Relaxed structures: Sr2PbSnO6

In Sr2PbSnO6, every Pb atom was replaced by Ti, Zr or Nb. Each began in the structure of Sr2PbSnO6, and the atoms and the lattice relaxed within its symmetry.

Sr2PbSnO6 (P4/mmm), unstable to distortion according to a learned potential, relaxed in PW91 (SIESTA):
{"group": "P4/mmm", "cell": {"a": 4.233, "c": 8.48}, "sites": [["O", "2e", 0, 0.5, 0.5], ["O", "2f", 0, 0.5, 0], ["O", "2g", 0, 0, 0.2588], ["Pb", "1a", 0, 0, 0], ["Sn", "1b", 0, 0, 0.5], ["Sr", "2h", 0.5, 0.5, 0.2592]]}

Sr2TiSnO6 (P4/mmm), unstable to distortion according to a learned potential, relaxed in PW91 (SIESTA):
{"group": "P4/mmm", "cell": {"a": 4.046, "c": 8.042}, "sites": [["O", "2e", 0, 0.5, 0.5], ["O", "2f", 0, 0.5, 0], ["O", "2g", 0, 0, 0.2397], ["Sn", "1b", 0, 0, 0.5], ["Sr", "2h", 0.5, 0.5, 0.2402], ["Ti", "1a", 0, 0, 0]]}

Sr2ZrSnO6 (P4/mmm), unstable to distortion according to a learned potential, relaxed in PW91 (SIESTA):
{"group": "P4/mmm", "cell": {"a": 4.163, "c": 8.26}, "sites": [["O", "2e", 0, 0.5, 0.5], ["O", "2f", 0, 0.5, 0], ["O", "2g", 0, 0, 0.2514], ["Sn", "1b", 0, 0, 0.5], ["Sr", "2h", 0.5, 0.5, 0.2547], ["Zr", "1a", 0, 0, 0]]}

Sr2NbSnO6 (P4/mmm), unstable to distortion according to a learned potential, relaxed in PW91 (SIESTA):
{"group": "P4/mmm", "cell": {"a": 4.133, "c": 8.289}, "sites": [["Nb", "1a", 0, 0, 0], ["O", "2e", 0, 0.5, 0.5], ["O", "2f", 0, 0.5, 0], ["O", "2g", 0, 0, 0.2386], ["Sn", "1b", 0, 0, 0.5], ["Sr", "2h", 0.5, 0.5, 0.2526]]}

Sr2TiSnO6 (P4/mmm), held on the lattice of Sr2PbSnO6, relaxed in PBEsol (VASP):
{"group": "P4/mmm", "cell": {"a": 4.147, "c": 8.306}, "sites": [["O", "2e", 0, 0.5, 0.5], ["O", "2f", 0, 0.5, 0], ["O", "2g", 0, 0, 0.2387], ["Sn", "1b", 0, 0, 0.5], ["Sr", "2h", 0.5, 0.5, 0.2364], ["Ti", "1a", 0, 0, 0]]}

Sr2TiSnO6 (P4/mmm), held on the lattice of Sr2PbSnO6, relaxed in PW91 (SIESTA):
{"group": "P4/mmm", "cell": {"a": 4.233, "c": 8.48}, "sites": [["O", "2e", 0, 0.5, 0.5], ["O", "2f", 0, 0.5, 0], ["O", "2g", 0, 0, 0.2357], ["Sn", "1b", 0, 0, 0.5], ["Sr", "2h", 0.5, 0.5, 0.2348], ["Ti", "1a", 0, 0, 0]]}
